Relaxed structures: Nb7C3N4

The amount of B in Nb7C3N4 was varied, by putting it in place of one C atom (site 2 of 2) in cells of 42 and 28 atoms. In each cell the atoms and the lattice relaxed.

B substituting for C (site 2 of 2) in Nb7C3N4 (P-6m2), 11.1% B, relaxed in r2SCAN:
{"group": "P-62m", "cell": {"a": 5.2, "c": 20.063}, "sites": [["B", "1b", 0, 0, 0.5], ["C", "2d", "1/3", "2/3", 0.5], ["C", "2e", 0, 0, 0.2134], ["C", "4h", "1/3", "2/3", 0.2135], ["N", "2e", 0, 0, 0.0697], ["N", "2e", 0, 0, 0.3561], ["N", "4h", "1/3", "2/3", 0.0697], ["N", "4h", "1/3", "2/3", 0.3558], ["Nb", "3f", 0, 0.6667, 0], ["Nb", "6i", 0, 0.6624, 0.4288], ["Nb", "6i", 0, 0.6666, 0.1433], ["Nb", "6i", 0, 0.6671, 0.2845]]}

B substituting for C (site 2 of 2) in Nb7C3N4 (P-6m2), 11.1% B, relaxed in PBEsol:
{"group": "P-62m", "cell": {"a": 5.16, "c": 19.964}, "sites": [["B", "1b", 0, 0, 0.5], ["C", "2d", "1/3", "2/3", 0.5], ["C", "2e", 0, 0, 0.2133], ["C", "4h", "1/3", "2/3", 0.2134], ["N", "2e", 0, 0, 0.0696], ["N", "2e", 0, 0, 0.3562], ["N", "4h", "1/3", "2/3", 0.0696], ["N", "4h", "1/3", "2/3", 0.3557], ["Nb", "3f", 0, 0.6667, 0], ["Nb", "6i", 0, 0.6622, 0.4284], ["Nb", "6i", 0, 0.6666, 0.143], ["Nb", "6i", 0, 0.6672, 0.2846]]}

B substituting for C (site 2 of 2) in Nb7C3N4 (P-6m2), 11.1% B, relaxed in HSE06:
{"group": "P-62m", "cell": {"a": 5.17, "c": 19.927}, "sites": [["B", "1b", 0, 0, 0.5], ["C", "2d", "1/3", "2/3", 0.5], ["C", "2e", 0, 0, 0.2135], ["C", "4h", "1/3", "2/3", 0.2136], ["N", "2e", 0, 0, 0.0698], ["N", "2e", 0, 0, 0.3562], ["N", "4h", "1/3", "2/3", 0.0698], ["N", "4h", "1/3", "2/3", 0.3558], ["Nb", "3f", 0, 0.6667, 0], ["Nb", "6i", 0, 0.6621, 0.429], ["Nb", "6i", 0, 0.6666, 0.1434], ["Nb", "6i", 0, 0.6671, 0.2845]]}

B substituting for C (site 2 of 2) in Nb7C3N4 (P-6m2), 16.7% B, relaxed in r2SCAN:
{"group": "P-6m2", "cell": {"a": 2.988, "c": 40.706}, "sites": [["B", "1a", 0, 0, 0], ["C", "1b", 0, 0, 0.5], ["C", "2g", 0, 0, 0.148], ["C", "2g", 0, 0, 0.359], ["N", "2g", 0, 0, 0.0767], ["N", "2g", 0, 0, 0.2192], ["N", "2g", 0, 0, 0.288], ["N", "2g", 0, 0, 0.4296], ["Nb", "2h", "1/3", "2/3", 0.0424], ["Nb", "2h", "1/3", "2/3", 0.1132], ["Nb", "2h", "1/3", "2/3", 0.1829], ["Nb", "2h", "1/3", "2/3", 0.2536], ["Nb", "2h", "1/3", "2/3", 0.3243], ["Nb", "2h", "1/3", "2/3", 0.394], ["Nb", "2h", "1/3", "2/3", 0.4651]]}

B substituting for C (site 2 of 2) in Nb7C3N4 (P-6m2), 16.7% B, relaxed in PBEsol:
{"group": "P-6m2", "cell": {"a": 2.967, "c": 40.435}, "sites": [["B", "1a", 0, 0, 0], ["C", "1b", 0, 0, 0.5], ["C", "2g", 0, 0, 0.1476], ["C", "2g", 0, 0, 0.3588], ["N", "2g", 0, 0, 0.0763], ["N", "2g", 0, 0, 0.2188], ["N", "2g", 0, 0, 0.2877], ["N", "2g", 0, 0, 0.4294], ["Nb", "2h", "1/3", "2/3", 0.042], ["Nb", "2h", "1/3", "2/3", 0.1127], ["Nb", "2h", "1/3", "2/3", 0.1827], ["Nb", "2h", "1/3", "2/3", 0.2533], ["Nb", "2h", "1/3", "2/3", 0.324], ["Nb", "2h", "1/3", "2/3", 0.394], ["Nb", "2h", "1/3", "2/3", 0.465]]}

B substituting for C (site 2 of 2) in Nb7C3N4 (P-6m2), 16.7% B, relaxed in HSE06:
{"group": "P-6m2", "cell": {"a": 2.97, "c": 40.488}, "sites": [["B", "1a", 0, 0, 0], ["C", "1b", 0, 0, 0.5], ["C", "2g", 0, 0, 0.1484], ["C", "2g", 0, 0, 0.3593], ["N", "2g", 0, 0, 0.0772], ["N", "2g", 0, 0, 0.2195], ["N", "2g", 0, 0, 0.2884], ["N", "2g", 0, 0, 0.4297], ["Nb", "2h", "1/3", "2/3", 0.0429], ["Nb", "2h", "1/3", "2/3", 0.1137], ["Nb", "2h", "1/3", "2/3", 0.1833], ["Nb", "2h", "1/3", "2/3", 0.254], ["Nb", "2h", "1/3", "2/3", 0.3246], ["Nb", "2h", "1/3", "2/3", 0.3942], ["Nb", "2h", "1/3", "2/3", 0.4652]]}
